Trigonal PbVAsO6 from first principles

The starting structure is a calculated one from the Alexandria database (agm005094018).

How was it computed?
We optimised the atoms and lattice with plane-wave r2SCAN in our DFT code, keeping the symmetry. For comparison we relaxed it with the hybrid HSE06 (our DFT code) and PBEsol (our DFT code).

Computing times, on virtual CPUs of a shared AMD EPYC server
Method | k-points | One run
r2SCAN (our DFT code) | 7×7×6 | 69 s on 1 CPU
r2SCAN (VASP) | 7×7×6 | not given
PBEsol (our DFT code) | 7×7×6 | 40 s on 1 CPU
r2SCAN+SOC (VASP) | 7×7×6 | not given
r2SCAN+rVV10 (our DFT code) | 7×7×6 | 36 s on 1 CPU
TASK (VASP) | 7×7×6 | not given
DD-RSH-CAM (our DFT code) | 4×4×3 | 62 s on 1 CPU
HSE06 (our DFT code) | 7×7×6 | 93 s on 4 CPUs
RPA@r2SCAN (VASP) | n/a | not given
One run is the wall time to compute the 9-atom cell from scratch, at fixed geometry with those k-points, plus any analysis of its bands, orbitals and charges, which differs between methods. One run of DD-RSH-CAM (our DFT code) leaves out the run for its permittivity. The RPA's time for a cell covers about twenty starts of its program, on the primitive cell and several k-meshes, which count as one run.

Spin-orbit coupling is left out of the properties listed below, though the crystal holds Pb.

Where are the atoms?
The crystal is trigonal (P312). Its primitive cell in fractional coordinates:
a, b, c = 4.968, 4.968, 5.365 Å; α, β, γ = 90°, 90°, 120°
O 0.3932 0.0059 0.694
O 0.9941 0.3873 0.694
O 0.6127 0.6068 0.694
O 0.9941 0.6068 0.306
O 0.6127 0.0059 0.306
O 0.3932 0.3873 0.306
V 0.3333 0.6667 0.5
As 0.6667 0.3333 0.5
Pb 0 0 0

What does the calculation predict?
Band gap (eV): r2SCAN gives 0.59, HSE06 gives 1.60, PBEsol gives 0.30
Formation energy (eV/atom): r2SCAN gives −1.800, HSE06 gives −1.656, PBEsol gives −1.714
Volume per atom (Å³): r2SCAN gives 12.74, HSE06 gives 12.74, PBEsol gives 12.67
Bulk modulus (GPa): HSE06 gives 118, PBEsol gives 111
Harmonic-mean hole mass (m_e): r2SCAN gives 0.60, HSE06 gives 0.60, PBEsol gives 0.53
Shear modulus (GPa): HSE06 gives 47, PBEsol gives 45

In r2SCAN the gap is nearly direct; the valence edge is mainly O p and Pb s; the conduction edge is mainly V d. The hybrid DD-RSH-CAM in our DFT code disagrees on the band gap, giving 2.15 eV.

What is known of its stability?
At 0 K, r2SCAN finds it unstable, with imaginary vibration at the zone centre (down to 123i cm⁻¹). The RPA's numerical error is about 5 meV per atom in a crystal with a clear gap and 15 in one without, or at times three times that, so it doesn't resolve smaller differences. In RPA@r2SCAN (VASP), at the r2SCAN geometry, this crystal's formation energy from the elements is −1.769 eV/atom.